Pb4S2TeSe (Pm)

Pb4S2TeSe was built from Ge2STe (Pmc21; itself made from GeTe by substitution) by making a 1 + 1 superlattice of Te and Se (001) planes, then replacing Ge by Sn, then replacing Sn by Pb.

Method
Structure relaxed by rVV10 in our DFT code. Also run on that structure: the hybrid HSE06 (VASP). Relaxed separately: r2SCAN+rVV10 (our DFT code).

Computing times, on virtual CPUs of a shared Intel Xeon (Granite Rapids) server
Method | k-points | One run
rVV10 (our DFT code) | 9×8×3 | 4.6 min on 1 CPU
r2SCAN+rVV10 (our DFT code) | 9×8×3 | 2.6 min on 2 CPUs
HSE06 (VASP) | 5×5×2 | not given
One run is the wall time to compute the 8-atom cell from scratch, at fixed geometry with those k-points, plus any analysis of its bands, orbitals and charges, which differs between methods.

An atom moved by 1.1 Å as the cell relaxed, so its bonds may not be those that it was built with. The HSE06 k-mesh misses a band edge, which was reached by a step of 0.27 eV along the rVV10 bands. Spin-orbit coupling is left out of the properties listed below, though the crystal holds Pb and Te. The formation energy's elemental references include the S8 molecule. The geometry comes from the rVV10 functional, which tends to make lattice constants too large, by up to about 3%.

Structure
The crystal is monoclinic (Pm). Its primitive cell in fractional coordinates:
a, b, c = 4.402, 4.424, 12.704 Å; α, β, γ = 89.89°, 90°, 90°
S 0 0.9853 0.8743
S 0 0.0136 0.3587
Pb 0 0.9953 0.6499
Pb 0 0.0064 0.1352
Pb 0.5 0.4728 0.366
Pb 0.5 0.5225 0.8845
Se 0.5 0.5091 0.1176
Te 0.5 0.495 0.6138

Stability
The polar vibrations of monochalcogenides of Ge, Sn or Pb are sensitive to the pseudopotential, the basis and, with a narrow gap or none, the k-mesh. Under one functional, two programs can differ on them by tens of cm⁻¹, and even on whether the cell is stable, so a difference between methods needn't come from the functional. At 0 K, rVV10 finds a vibration that is very soft or unstable, though local-orbital LDA in the program CP2K finds no imaginary vibration at the zone centre.

Properties
Band gap (eV): rVV10 gives 0.49, HSE06 gives 0.98, r2SCAN+rVV10 gives 0.53
Formation energy (eV/atom): rVV10 gives −0.545, r2SCAN+rVV10 gives −0.609
Volume per atom (Å³): rVV10 gives 30.93, r2SCAN+rVV10 gives 29.64
Highest TO phonon at Γ (cm⁻¹): rVV10 gives 212

In rVV10 the gap is indirect; the valence edge is mainly Te p and Pb s. Local-orbital LDA in the program CP2K disagrees on the band gap, giving 0.23 eV.